Relaxed structures: CaMgAu2

In CaMgAu2, a fraction x of the Ca atoms was replaced by Li. Every composition used one cell of 12 atoms with 3 of these sites, and the atoms and the lattice relaxed.

CaMgAu2 (started in P4/mmm), relaxed in OFR2 (VASP):
{"group": "Cmmm", "cell": {"a": 4.835, "b": 4.837, "c": 6.838}, "sites": [["Au", "4l", 0, 0.5, 0.2836], ["Ca", "2a", 0, 0, 0], ["Mg", "2d", 0, 0, 0.5]]}

CaMgAu2 (started in P4/mmm), relaxed in HSE06 (our DFT code):
{"group": "Cmmm", "cell": {"a": 4.917, "b": 4.919, "c": 6.933}, "sites": [["Au", "4l", 0, 0.5, 0.2848], ["Ca", "2a", 0, 0, 0], ["Mg", "2d", 0, 0, 0.5]]}

CaMgAu2 (started in P4/mmm), relaxed in HSE03 (our DFT code):
{"group": "Cmmm", "cell": {"a": 4.919, "b": 4.922, "c": 6.936}, "sites": [["Au", "4l", 0, 0.5, 0.2846], ["Ca", "2a", 0, 0, 0], ["Mg", "2d", 0, 0, 0.5]]}

LiCa2Mg3Au6 (Cmmm), relaxed in PBEsol (our DFT code) (doubtful: it relaxed to a cell whose proportions differ from the given one's by over 8%):
{"group": "Cmmm", "cell": {"a": 4.745, "b": 14.12, "c": 6.815}, "sites": [["Au", "4l", 0, 0.5, 0.2838], ["Au", "8n", 0, 0.1601, 0.2718], ["Ca", "4i", 0, 0.3396, 0], ["Li", "2a", 0, 0, 0], ["Mg", "2d", 0, 0, 0.5], ["Mg", "4j", 0, 0.327, 0.5]]}

LiCa2Mg3Au6 (Cmmm), relaxed in OFR2 (VASP):
{"group": "Cmmm", "cell": {"a": 4.73, "b": 14.081, "c": 6.833}, "sites": [["Au", "4l", 0, 0.5, 0.2857], ["Au", "8n", 0, 0.1603, 0.2739], ["Ca", "4i", 0, 0.3401, 0], ["Li", "2a", 0, 0, 0], ["Mg", "2d", 0, 0, 0.5], ["Mg", "4j", 0, 0.3269, 0.5]]}

LiCa2Mg3Au6 (Cmmm), relaxed in HSE06 (our DFT code):
{"group": "Cmmm", "cell": {"a": 4.812, "b": 14.33, "c": 6.902}, "sites": [["Au", "4l", 0, 0.5, 0.2868], ["Au", "8n", 0, 0.1599, 0.275], ["Ca", "4i", 0, 0.3402, 0], ["Li", "2a", 0, 0, 0], ["Mg", "2d", 0, 0, 0.5], ["Mg", "4j", 0, 0.3266, 0.5]]}

LiCa2Mg3Au6 (Cmmm), relaxed in HSE03 (our DFT code):
{"group": "Cmmm", "cell": {"a": 4.816, "b": 14.339, "c": 6.906}, "sites": [["Au", "4l", 0, 0.5, 0.2867], ["Au", "8n", 0, 0.1601, 0.2749], ["Ca", "4i", 0, 0.3402, 0], ["Li", "2a", 0, 0, 0], ["Mg", "2d", 0, 0, 0.5], ["Mg", "4j", 0, 0.3268, 0.5]]}

Li2CaMg3Au6 (Cmmm), relaxed in PBEsol (our DFT code) (doubtful: it relaxed to a cell whose proportions differ from the given one's by over 8%):
{"group": "Cmmm", "cell": {"a": 4.588, "b": 13.808, "c": 6.681}, "sites": [["Au", "4l", 0, 0.5, 0.2675], ["Au", "8n", 0, 0.1759, 0.2531], ["Ca", "2a", 0, 0, 0], ["Li", "4i", 0, 0.3313, 0], ["Mg", "2d", 0, 0, 0.5], ["Mg", "4j", 0, 0.3359, 0.5]]}

Li2CaMg3Au6 (Cmmm), relaxed in OFR2 (VASP):
{"group": "Cmmm", "cell": {"a": 4.573, "b": 13.761, "c": 6.725}, "sites": [["Au", "4l", 0, 0.5, 0.2701], ["Au", "8n", 0, 0.1752, 0.2581], ["Ca", "2a", 0, 0, 0], ["Li", "4i", 0, 0.3276, 0], ["Mg", "2d", 0, 0, 0.5], ["Mg", "4j", 0, 0.336, 0.5]]}

Li2CaMg3Au6 (Cmmm), relaxed in HSE03 (our DFT code):
{"group": "Cmmm", "cell": {"a": 4.646, "b": 14.008, "c": 6.791}, "sites": [["Au", "4l", 0, 0.5, 0.2712], ["Au", "8n", 0, 0.1757, 0.2582], ["Ca", "2a", 0, 0, 0], ["Li", "4i", 0, 0.3292, 0], ["Mg", "2d", 0, 0, 0.5], ["Mg", "4j", 0, 0.3364, 0.5]]}

LiMgAu2 (Cmmm), relaxed in r2SCAN (our DFT code):
{"group": "Cmmm", "cell": {"a": 4.558, "b": 4.56, "c": 6.21}, "sites": [["Au", "4l", 0, 0.5, 0.2371], ["Li", "2a", 0, 0, 0], ["Mg", "2d", 0, 0, 0.5]]}

LiMgAu2 (Cmmm), relaxed in PBEsol (our DFT code) (doubtful: it relaxed to a cell whose proportions differ from the given one's by over 8%):
{"group": "Cmmm", "cell": {"a": 4.532, "b": 4.533, "c": 6.166}, "sites": [["Au", "4l", 0, 0.5, 0.2359], ["Li", "2a", 0, 0, 0], ["Mg", "2d", 0, 0, 0.5]]}

LiMgAu2 (started in Cmmm), relaxed in OFR2 (VASP):
{"group": "P4/mmm", "cell": {"a": 3.197, "c": 6.163}, "sites": [["Au", "2h", 0.5, 0.5, 0.237], ["Li", "1a", 0, 0, 0], ["Mg", "1b", 0, 0, 0.5]]}

LiMgAu2 (Cmmm), relaxed in HSE03 (our DFT code):
{"group": "Cmmm", "cell": {"a": 4.587, "b": 4.594, "c": 6.219}, "sites": [["Au", "4l", 0, 0.5, 0.2374], ["Li", "2a", 0, 0, 0], ["Mg", "2d", 0, 0, 0.5]]}
